Orthorhombic IrRhAl2 from first principles

This crystal was modelled from IrCuAl2 (Cmme) by replacing Cu by Rh.

We optimised the atoms and lattice with plane-wave r2SCAN, keeping the symmetry. We then ran the hybrid HSE06 and the hybrid HSE12+SOC on the result. For comparison we relaxed it with PBEsol.

Computing times, on virtual CPUs of a shared AMD EPYC server
Method | k-points | One run
r2SCAN | 8×8×7 | 52 s on 1 CPU
PBEsol | 8×8×7 | 33 s on 1 CPU
r2SCAN+D3(BJ) | 8×8×7 | 30 s on 1 CPU
HSE06 | 7×7×6 | 63 s on 4 CPUs
HSE12+SOC | 7×7×6 | 1.8 min on 16 CPUs
One run is the wall time to compute the 8-atom cell from scratch, at fixed geometry with those k-points, plus any analysis of its bands, orbitals and charges, which differs between methods.

A machine-learned potential finds that this structure, once disturbed, distorts and gains at least 27 meV per atom. HSE06 tends to make a metal's bands too wide and its moments too large, so a GGA is often nearer to measurement. HSE12+SOC tends to make a metal's bands too wide and its moments too large, so a GGA is often nearer to measurement. HSE12 is a refit of the screened hybrid HSE06, with more exact exchange. The density of states is a broadened average over interpolated bands, and can be 20% or more from the value at the Fermi level itself.

Property | Method and value
Formation energy (eV/atom) | r2SCAN gives −0.782, PBEsol gives −0.714
Volume per atom (Å³) | r2SCAN gives 13.84, PBEsol gives 13.77
Bulk modulus (GPa) | PBEsol gives 211
Density of states at E_F (states/eV per atom) | r2SCAN gives 0.47, HSE06 gives 0.37, PBEsol gives 0.50, HSE12+SOC gives 0.34
Shear modulus (GPa) | PBEsol gives 74
Debye temperature from elasticity (K) | PBEsol gives 370

It has no band gap in r2SCAN, and the states at the Fermi level are mainly Rh d and Ir d. It has none in HSE06 or HSE12+SOC either.

At 0 K, PBEsol finds no imaginary vibration at the zone centre, though the machine-learned potential PET-OMAD-S finds a vibration that is very soft or unstable.

The crystal is orthorhombic (Cmme). Its primitive cell in extended XYZ format, in Å:
8
Lattice="2.6657 -3.988 0 2.6657 3.988 0 0 0 5.2092" pbc="T T T"
Al 3.999 0 2.605
Al 1.333 0 2.605
Al 2.666 1.994 4.277
Al 2.666 -1.994 0.932
Rh 3.999 0 0
Rh 1.333 0 0
Ir 2.666 1.994 1.692
Ir 2.666 -1.994 3.517